Relaxed structures: BiSCl

The amount of Mg in BiSCl was varied, by putting it in place of one Bi atom in cells of 24 and 12 atoms. In each cell the atoms and the lattice relaxed.

BiSCl (Pnma), relaxed in SCAN+rVV10 (VASP):
{"group": "Pnma", "cell": {"a": 7.78, "b": 3.977, "c": 9.929}, "sites": [["Bi", "4c", 0.1404, 0.25, 0.1335], ["Cl", "4c", 0.0195, 0.25, 0.6906], ["S", "4c", 0.1794, 0.75, 0.9512]]}

BiSCl (Pnma), relaxed in PBEsol+D3 (SIESTA):
{"group": "Pnma", "cell": {"a": 7.551, "b": 3.998, "c": 9.48}, "sites": [["Bi", "4c", 0.1623, 0.25, 0.1344], ["Cl", "4c", 0.008, 0.25, 0.6831], ["S", "4c", 0.1793, 0.75, 0.9404]]}

Mg substituting for Bi in BiSCl (Pnma), 12.5% Mg, relaxed in r2SCAN+D3(BJ) (VASP):
24
Lattice="0 -7.9675 0 8.4024 -3.9838 -0.2776 -0.3237 3.9838 9.0491" pbc="T T T"
S 6.851 -10.955 0.016
S 6.921 -6.972 0.11
Cl 4.367 -9.036 1.33
Cl 4.367 -4.908 1.33
Bi 0.948 -2.988 1.391
Mg 0.655 -6.972 1.624
Cl 8.085 -9.119 2.75
Cl 8.085 -4.825 2.75
Bi 5.214 -6.972 3.032
Bi 5.359 -2.988 3.064
S 2.664 -6.972 3.589
S 2.781 -2.988 3.694
S 5.311 -5.02 4.95
S 5.311 -0.956 4.95
Bi 2.755 -5.002 5.577
Bi 2.755 -0.974 5.577
Cl 0.099 -2.988 6.007
Cl 0.176 0.996 6.06
Cl 3.735 -2.988 7.268
Cl 3.636 0.996 7.301
Bi 7.27 -5.022 7.484
Bi 7.27 -0.954 7.484
S 1.165 -1.141 8.96
S 1.165 3.133 8.96

Mg substituting for Bi in BiSCl (Pnma), 12.5% Mg, relaxed in rev-vdW-DF2 (VASP):
24
Lattice="0 -8.0017 0 8.4165 -4.0008 -0.2697 -0.3167 4.0008 9.0221" pbc="T T T"
S 6.86 -11.002 0.03
S 6.906 -7.001 0.107
Cl 4.375 -9.079 1.313
Cl 4.375 -4.924 1.313
Bi 0.95 -3.001 1.39
Mg 0.687 -7.001 1.623
Cl 8.079 -9.156 2.755
Cl 8.079 -4.847 2.755
Bi 5.238 -7.001 3.018
Bi 5.4 -3.001 3.065
S 2.661 -7.001 3.582
S 2.797 -3.001 3.692
S 5.326 -5.045 4.957
S 5.326 -0.956 4.957
Bi 2.742 -5.02 5.585
Bi 2.742 -0.982 5.585
Cl 0.119 -3.001 5.949
Cl 0.186 1 6.02
Cl 3.754 -3.001 7.276
Cl 3.651 1 7.318
Bi 7.282 -5.04 7.447
Bi 7.282 -0.961 7.447
S 1.191 -1.159 8.923
S 1.191 3.159 8.923

Mg substituting for Bi in BiSCl (Pnma), 12.5% Mg, relaxed in SCAN+rVV10 (VASP):
24
Lattice="0 -7.949 0 8.3942 -3.9745 -0.3037 -0.3507 3.9745 9.0747" pbc="T T T"
S 6.825 -10.93 -0.037
S 6.898 -6.955 0.062
Cl 4.371 -9.021 1.332
Cl 4.371 -4.89 1.332
Bi 0.938 -2.981 1.386
Mg 0.628 -6.955 1.627
Cl 8.035 -9.108 2.723
Cl 8.035 -4.803 2.723
Bi 5.213 -6.955 3.049
Bi 5.351 -2.981 3.085
S 2.649 -6.955 3.585
S 2.763 -2.981 3.697
S 5.298 -5.011 4.969
S 5.298 -0.951 4.969
Bi 2.722 -4.994 5.579
Bi 2.722 -0.968 5.579
Cl 0.119 -2.981 6.013
Cl 0.176 0.994 6.049
Cl 3.71 -2.981 7.275
Cl 3.6 0.994 7.315
Bi 7.25 -5.011 7.474
Bi 7.25 -0.951 7.474
S 1.15 -1.142 8.996
S 1.15 3.129 8.996

Mg substituting for Bi in BiSCl (Pnma), 12.5% Mg, relaxed in PBEsol+D3 (SIESTA):
24
Lattice="0 -7.9882 0 7.9964 -3.9941 -0.1734 -0.2032 3.9941 8.8261" pbc="T T T"
S 6.502 -10.984 0.276
S 6.612 -6.99 0.325
Bi 1.189 -2.996 1.226
Cl 4.107 -9.051 1.36
Cl 4.107 -4.928 1.36
Mg 0.856 -6.99 1.523
Cl 7.833 -9.069 2.745
Cl 7.833 -4.91 2.745
Bi 5.146 -6.99 3.027
Bi 5.276 -2.996 3.055
S 2.549 -6.99 3.601
S 2.655 -2.996 3.717
S 5.142 -5.031 4.918
S 5.142 -0.96 4.918
Bi 2.522 -5.009 5.581
Bi 2.522 -0.982 5.581
Cl 0.009 -2.996 5.781
Cl 0.047 0.999 5.847
Cl 3.755 -2.996 7.179
Cl 3.59 0.999 7.248
Bi 6.796 -5.028 7.402
Bi 6.796 -0.963 7.402
S 1.267 -4.797 8.508
S 1.267 -1.194 8.508

Mg substituting for Bi in BiSCl (Pnma), 25% Mg, spin-polarized, relaxed in r2SCAN+D3(BJ) (VASP):
12
Lattice="0 -3.94 0 -8.3724 0 0.437 0.5675 0 -9.137" pbc="T T T"
S -0.855 -2.955 -8.838
S -6.426 -0.985 -8.361
Cl -3.461 -0.985 -7.615
Mg -7.186 -2.955 -6.878
Cl 0.173 -0.985 -6.001
Bi -2.663 -2.955 -5.797
S -5.227 -2.955 -5.241
S -2.653 -0.985 -3.886
Bi -5.219 -0.985 -3.293
Cl -7.717 -2.955 -2.596
Cl -4.372 -2.955 -1.526
Bi -0.658 -0.985 -1.306

Mg substituting for Bi in BiSCl (Pnma), 25% Mg, spin-polarized, relaxed in rev-vdW-DF2 (VASP):
12
Lattice="0 -3.9303 0 -8.3179 0 0.4511 0.5758 0 -9.1994" pbc="T T T"
S -0.888 -2.948 -8.906
S -6.327 -0.983 -8.436
Cl -3.442 -0.983 -7.662
Mg -7.108 -2.948 -6.958
Cl 0.134 -0.983 -6.044
Bi -2.599 -2.948 -5.801
S -5.193 -2.948 -5.256
S -2.608 -0.983 -3.878
Bi -5.211 -0.983 -3.289
Cl -7.67 -2.948 -2.64
Cl -4.32 -2.948 -1.508
Bi -0.646 -0.983 -1.311

Mg substituting for Bi in BiSCl (Pnma), 25% Mg, spin-polarized, relaxed in SCAN+rVV10 (VASP):
12
Lattice="0 -3.9386 0 -8.3472 0 0.4357 0.5637 0 -9.1478" pbc="T T T"
S -0.862 -2.954 -8.841
S -6.4 -0.985 -8.366
Cl -3.461 -0.985 -7.634
Mg -7.162 -2.954 -6.892
Cl 0.173 -0.985 -6.018
Bi -2.648 -2.954 -5.802
S -5.216 -2.954 -5.241
S -2.636 -0.985 -3.894
Bi -5.213 -0.985 -3.294
Cl -7.705 -2.954 -2.61
Cl -4.341 -2.954 -1.531
Bi -0.666 -0.985 -1.297

Mg substituting for Bi in BiSCl (Pnma), 25% Mg, spin-polarized, relaxed in PBEsol+D3 (SIESTA) (doubtful):
12
Lattice="0 -4.0068 0 -8.0428 0 0.3784 0.5165 0 -8.4601" pbc="T T T"
S -0.979 -3.005 -8.038
Cl -3.334 -1.002 -6.99
Mg -6.625 -3.005 -6.704
Cl 0.253 -1.002 -5.619
Bi -2.319 -3.005 -5.286
S -4.982 -3.005 -4.788
S -2.608 -1.002 -3.415
Bi -5.311 -1.002 -2.882
Cl -7.719 -3.005 -2.587
Cl -4.23 -3.005 -1.278
Bi -0.822 -1.002 -1.163
S -6.484 -1.002 0.259
